Computed properties of CdMoIr2 (P4/mmm)

This crystal was modelled from MgMoIr2 (P4/mmm) by replacing Mg by Cd.

Our DFT code relaxed the cell in r2SCAN, with our DFT code's soft PAW datasets, plane waves to 500 eV, Gaussian smearing of 0.1 eV. That geometry also served for all-electron WC+SOC (FLEUR). A copy was also relaxed with the hybrid HSE06 (our DFT code) and PBEsol (our DFT code).

Computing times, on virtual CPUs of a shared AMD EPYC server
Method | k-points | One run
r2SCAN (our DFT code) | 13×13×5 | 29 s on 1 CPU
r2SCAN (VASP) | 13×13×5 | not given
PBEsol (our DFT code) | 13×13×5 | 18 s on 1 CPU
WC+SOC (FLEUR) | 13×13×5 | not given
LAK (VASP) | 13×13×5 | not given
TM (VASP) | 13×13×5 | not given
HSE06 (our DFT code) | 11×11×4 | 58 s on 4 CPUs
PBEsol+DMFT (w2dynamics) | 20×20×8 | not given
One run is the wall time to compute the 4-atom cell from scratch, at fixed geometry with those k-points, plus any analysis of its bands, orbitals and charges, which differs between methods. DMFT's k-points and times are for primitive cells, which can have fewer atoms, and one run covers its bands and all the iterations of its loop.

The Fermi velocity is from interpolated bands, which at times puts it 10 to 20% too low. HSE06 tends to make a metal's bands too wide and its moments too large, so a GGA is often nearer to measurement. The density of states is a broadened average over interpolated bands, and can be 20% or more from the value at the Fermi level itself.

data_CdMoIr2
_symmetry_space_group_name_H-M 'P4/mmm'
_symmetry_Int_Tables_number 123
_cell_length_a 2.842
_cell_length_b 2.842
_cell_length_c 7.746
_cell_angle_alpha 90
_cell_angle_beta 90
_cell_angle_gamma 90
loop_
_atom_site_label
_atom_site_fract_x
_atom_site_fract_y
_atom_site_fract_z
Cd1 0 0 0
Mo1 0 0 0.5
Ir1 0.5 0.5 0.2703

At 0 K, PBEsol finds no imaginary vibration at the zone centre, though the machine-learned potential PET-MAD-S 1.6 finds it unstable, with imaginary vibration in a supercell of 64 atoms (down to 103i cm⁻¹).

Property | r2SCAN | HSE06 | PBEsol | WC+SOC
Formation energy (eV/atom) | −0.158 | −0.170 | −0.139 | n/a
Volume per atom (Å³) | 15.64 | 15.51 | 15.38 | n/a
Bulk modulus (GPa) | n/a | n/a | 237 | n/a
Density of states at E_F (states/eV per atom) | 0.52 | 0.41 | 0.55 | 0.58
Shear modulus (GPa) | n/a | n/a | 115 | n/a
Debye temperature from elasticity (K) | n/a | n/a | 358 | n/a
Highest phonon at Γ (cm⁻¹) | n/a | 260 | 238 | n/a
Mean Fermi velocity (10⁵ m/s) | 6.4 | 7.8 | 6.1 | 5.5

It has no band gap in r2SCAN, and the states at the Fermi level are mainly Ir d and Mo d. It has none in HSE06 either. Dynamical mean-field theory (PBEsol+DMFT in w2dynamics; U = 3.2 eV and J = 0.53 eV on Mo d) describes the paramagnet at 600 K. Such results depend on U and J. The paramagnet is a Fermi liquid. It has a mass enhancement of 1.0 and no large unscreened d moment.